Relaxed structures: Ta2NbN3

In Ta2NbN3, every Nb atom was replaced by V or Zr. Each began in the structure of Ta2NbN3, and the atoms and the lattice relaxed within its symmetry.

Ta2NbN3 (Ima2), relaxed in r2SCAN:
{"group": "Ima2", "cell": {"a": 5.822, "b": 9.024, "c": 5.212}, "sites": [["N", "4a", 0, 0, 0.1097], ["N", "8c", 0.0033, 0.6952, 0.1952], ["Nb", "4b", 0.25, 0.1676, 0.9989], ["Ta", "4a", 0, 0, 0.5001], ["Ta", "4b", 0.25, 0.6657, 0.501]]}

Ta2NbN3 (Ima2), relaxed in PBEsol:
{"group": "Ima2", "cell": {"a": 5.788, "b": 8.981, "c": 5.187}, "sites": [["N", "4a", 0, 0, 0.1084], ["N", "8c", 0.0025, 0.6959, 0.1958], ["Nb", "4b", 0.25, 0.1675, 0.999], ["Ta", "4a", 0, 0, 0.5001], ["Ta", "4b", 0.25, 0.6658, 0.5008]]}

Ta2VN3 (Ima2), relaxed in PBEsol (doubtful: two programs disagree under PBEsol):
{"group": "Ima2", "cell": {"a": 5.609, "b": 8.813, "c": 5.097}, "sites": [["N", "4a", 0, 0, 0.1039], ["N", "8c", 0.0102, 0.1984, 0.6983], ["Ta", "4a", 0, 0, 0.5004], ["Ta", "4b", 0.25, 0.6657, 0.5025], ["V", "4b", 0.25, 0.1683, 0.9965]]}

Ta2ZrN3 (Ima2), relaxed in PBEsol:
{"group": "Ima2", "cell": {"a": 5.911, "b": 9.107, "c": 5.246}, "sites": [["N", "4a", 0, 0, 0.1139], ["N", "8c", 0.012, 0.6936, 0.1931], ["Ta", "4a", 0, 0, 0.5004], ["Ta", "4b", 0.25, 0.6662, 0.5001], ["Zr", "4b", 0.25, 0.1673, 0.9994]]}

Ta2ZrN3 (Ima2), held on the lattice of Ta2NbN3, relaxed in r2SCAN:
{"group": "Ima2", "cell": {"a": 5.822, "b": 9.024, "c": 5.212}, "sites": [["N", "4a", 0, 0, 0.1136], ["N", "8c", 0.0116, 0.6938, 0.1935], ["Ta", "4a", 0, 0, 0.5001], ["Ta", "4b", 0.25, 0.6662, 0.5003], ["Zr", "4b", 0.25, 0.1674, 0.9991]]}

Ta2ZrN3 (Ima2), held on the lattice of Ta2NbN3, relaxed in PBEsol:
{"group": "Ima2", "cell": {"a": 5.788, "b": 8.981, "c": 5.187}, "sites": [["N", "4a", 0, 0, 0.1123], ["N", "8c", 0.0113, 0.6943, 0.1941], ["Ta", "4a", 0, 0, 0.5], ["Ta", "4b", 0.25, 0.6659, 0.5005], ["Zr", "4b", 0.25, 0.1678, 0.999]]}
